Relaxed structures: BaZrS3

In BaZrS3, every Zr atom was replaced by V or Hf. Each began in the structure of BaZrS3, and the atoms and the lattice relaxed within its symmetry.

BaVS3 (P63/mmc), spin-polarized, unstable to distortion according to a learned potential, relaxed in PBE (Quantum ESPRESSO):
{"group": "P6_3/mmc", "cell": {"a": 6.732, "c": 5.711}, "sites": [["Ba", "2d", "1/3", "2/3", 0.75], ["S", "6h", 0.163, 0.3259, 0.25], ["V", "2a", 0, 0, 0]]}

BaVS3 (P63/mmc), held on the lattice of BaZrS3, spin-polarized, relaxed in PBE (Quantum ESPRESSO):
{"group": "P6_3/mmc", "cell": {"a": 6.915, "c": 6.256}, "sites": [["Ba", "2d", "1/3", "2/3", 0.75], ["S", "6h", 0.1558, 0.3117, 0.25], ["V", "2a", 0, 0, 0]]}
